Crystal record: Co2AlGe2 (P-3m1)

This crystal was built from Co2AlSi2 (P-3m1) by replacing Si by Ge.

The geometry is from r2SCAN (our DFT code, 500 eV cutoff) under symmetry constraints. Values from the hybrid HSE06 (our DFT code) follow a separate relaxation.

Computing times, on virtual CPUs of a shared AMD EPYC server
Method | k-points | One run
r2SCAN (our DFT code) | 11×11×8 | 40 s on 1 CPU
OFR2 (VASP) | 11×11×8 | not given
rSCAN (GPAW) | 11×11×8 | not given
HSE06 (our DFT code) | 9×9×7 | 46 s on 4 CPUs
RPA@r2SCAN (VASP) | n/a | not given
One run is the wall time to compute the 5-atom cell from scratch, at fixed geometry with those k-points, plus any analysis of its bands, orbitals and charges, which differs between methods. The RPA's time for a cell covers about twenty starts of its program, on the primitive cell and several k-meshes, which count as one run.

The properties listed below are for a state with no moment on Co. The plasma energy is the unscreened one, from the bands' slopes on the Fermi surface, which was sampled on a fine grid of its own, and not on the k-mesh. It is not the plasmon's energy, which is shifted by transitions between bands. Among metals that have been measured, Drude fits to optical data mostly come within 10% of such values for simple and noble metals. They are up to about 40% lower for transition metals and their compounds, and lower still for strongly correlated ones. The mean over directions is a root mean square. The resistivity is only the part that phonons cause in a perfect, ordered crystal, by the Boltzmann equation with harmonic phonons and no thermal expansion. In tests, half of 74 compounds measured 1.1 to 2 times r2SCAN's value, or 1.2 to 2.1 times PBEsol's, in part from their defects. A quarter measured more, carbides often several times as much, and a few about a third less than was computed. The mean over directions is the inverse of the mean conductivity, and is near a polycrystal's value. HSE06 tends to make a metal's bands too wide and its moments too large, so a GGA is often nearer to measurement.

The crystal is trigonal (P-3m1). Its primitive cell in fractional coordinates:
a, b, c = 4.022, 4.022, 4.722 Å; α, β, γ = 90°, 90°, 120°
Al 0 0 0
Ge 0.3333 0.6667 0.6562
Ge 0.6667 0.3333 0.3438
Co 0.3333 0.6667 0.1565
Co 0.6667 0.3333 0.8435

At 0 K, r2SCAN finds no imaginary vibration in a supercell of 240 atoms. The RPA's numerical error is about 5 meV per atom in a crystal with a clear gap and 15 in one without, or at times three times that, so it doesn't resolve smaller differences. Its formation energies count from magnetic elements whose own energies can be 0.1 to 0.2 eV per atom off. In RPA@r2SCAN (VASP), at the r2SCAN geometry, this crystal's formation energy from the elements is −0.206 eV/atom.

Method | Formation energy (eV/atom) | Volume per atom (Å³) | Resistivity from phonons at 300 K (mean over directions), in μΩ cm | Drude plasma energy (mean over directions), in eV
r2SCAN | −0.188 | 13.23 | 13.9 | 4.11
HSE06 | −0.097 | 13.01 | n/a | n/a

It has no band gap in r2SCAN, and the states at the Fermi level are mainly Co d. It has none in HSE06 either. LDA in the program Quantum ESPRESSO disagrees on the formation energy, giving −0.383 eV/atom. PBEsol in our DFT code disagrees on the formation energy, giving −0.361 eV/atom.